Computed properties of HgSnZn2Te4 (I-4)

This crystal was derived from CdSnZn2Te4 (I-4; itself made from CdZnTe2 by substitution) by replacing Cd by Hg.

Method
We optimised the atoms and lattice with plane-wave r2SCAN in our DFT code, keeping the symmetry. For comparison we relaxed it with the hybrid HSE06 (VASP), PBEsol (our DFT code) and r2SCAN+rVV10+SOC (our DFT code).

Computing times, on virtual CPUs of a shared AMD EPYC server
Method | k-points | One run
r2SCAN (our DFT code) | 5×5×5 | 79 s on 1 CPU
PBEsol (our DFT code) | 5×5×5 | 50 s on 1 CPU
r2SCAN+rVV10+SOC (our DFT code) | 5×5×5 | 88 s on 2 CPUs
HSE12+SOC (our DFT code) | 3×3×3 | 3.2 min on 6 CPUs
HSE06 (VASP) | 3×3×3 | not given
One run is the wall time to compute the 8-atom cell from scratch, at fixed geometry with those k-points, plus any analysis of its bands, orbitals and charges, which differs between methods. Semilocal runs correct the energies, forces and stresses of HSE12+SOC (our DFT code) and HSE06 (VASP) for a coarse k-mesh, and a single run's time leaves them out.

The HSE06 k-mesh is coarse, which can put its gap about 0.1 eV off.

Properties
Band gap (eV): r2SCAN gives 0.09, HSE06 gives 0.46, PBEsol gives 0.00, r2SCAN+rVV10+SOC gives 0.03
Formation energy (eV/atom): r2SCAN gives −0.274, HSE06 gives −0.320, PBEsol gives −0.176, r2SCAN+rVV10+SOC gives −0.234
Volume per atom (Å³): r2SCAN gives 34.12, HSE06 gives 34.39, PBEsol gives 33.20, r2SCAN+rVV10+SOC gives 33.39
Harmonic-mean electron mass (m_e): HSE06 gives 0.232
Harmonic-mean hole mass (m_e): HSE06 gives 0.47
Highest TO phonon at Γ (cm⁻¹): r2SCAN gives 170, PBEsol gives 177

The hybrid HSE12+SOC in our DFT code disagrees on the harmonic-mean hole mass, giving 0.65 m_e.

Stability
At 0 K, r2SCAN finds no imaginary vibration at the zone centre, though PBEsol finds it unstable against strain.

Structure
Tetragonal, I-4 (No. 82), with a = 6.584 Å, c = 12.595 Å
Zn 2c (0, 1/2, 1/4), 2a (0, 0, 0)
Hg 2d (1/2, 0, 1/4)
Sn 2b (0, 0, 1/2)
Te 8g (0.265, 0.292, 0.3684)

Zn has 4 Te at 2.65 to 2.67 Å; Sn has 4 Te at 3.08 Å; Hg has 4 Te at 2.88 Å.